Computed properties of HgSnS2 (Amm2)

This crystal was derived from PbSnS2 (Amm2; itself made from PbS by substitution) by replacing Pb by Hg.

We optimised the atoms and lattice with plane-wave r2SCAN+rVV10 in our DFT code, keeping the symmetry. We then ran the hybrid HSE06 (VASP) and RPA@r2SCAN (VASP) on the result. For comparison we relaxed it with rVV10 (our DFT code).

Computing times, on virtual CPUs of a shared AMD EPYC server
Method | k-points | One run
r2SCAN+rVV10 (our DFT code) | 8×9×9 | 69 s on 1 CPU
r2SCAN+rVV10 (VASP) | 8×9×9 | not given
rVV10 (our DFT code) | 8×9×9 | 42 s on 1 CPU
r2SCAN+rVV10 (VASP, second run) | 8×9×9 | not given
TASK (VASP) | 8×9×9 | not given
HSE06 (VASP) | 8×8×8 | not given
RPA@r2SCAN (VASP) | n/a | not given
One run is the wall time to compute the 4-atom cell from scratch, at fixed geometry with those k-points, plus any analysis of its bands, orbitals and charges, which differs between methods. HSE06 (VASP) takes its exact exchange from every second k-point along each axis. The RPA's time for a cell covers about twenty starts of its program, on the primitive cell and several k-meshes, which count as one run.

A machine-learned potential finds that this structure, once disturbed, distorts and gains at least 72 meV per atom. The formation energy's elemental references include the S8 molecule. The RPA's numerical error is about 5 meV per atom in a crystal with a clear gap and 15 in one without, or at times three times that, so it doesn't resolve smaller differences. The Fermi velocity is from interpolated bands, which at times puts it 10 to 20% too low. HSE06 tends to make a metal's bands too wide and its moments too large, so a GGA is often nearer to measurement. The density of states is a broadened average over interpolated bands, and can be 20% or more from the value at the Fermi level itself.

The crystal is orthorhombic, Amm2 (No. 38), with a = 3.946 Å, b = 3.808 Å, c = 12.070 Å. Its sites are S 2b (1/2, 0, 0.6238), 2a (0, 0, 0.3605); Sn 2a (0, 0, 0.1431); Hg 2b (1/2, 0, 0.8725).

Property | r2SCAN+rVV10 | HSE06 | rVV10 | RPA@r2SCAN
Formation energy (eV/atom) | −0.276 | n/a | −0.276 | −0.239
Volume per atom (Å³) | 22.67 | n/a | 24.20 | n/a
Density of states at E_F (states/eV per atom) | 0.36 | 0.26 | 0.41 | n/a
Mean Fermi velocity (10⁵ m/s) | 7.2 | 9.6 | 6.6 | n/a

It has no band gap in r2SCAN+rVV10, and the states at the Fermi level are mainly S p and Sn s. It has none in HSE06 either.

At 0 K, rVV10 finds it unstable against strain.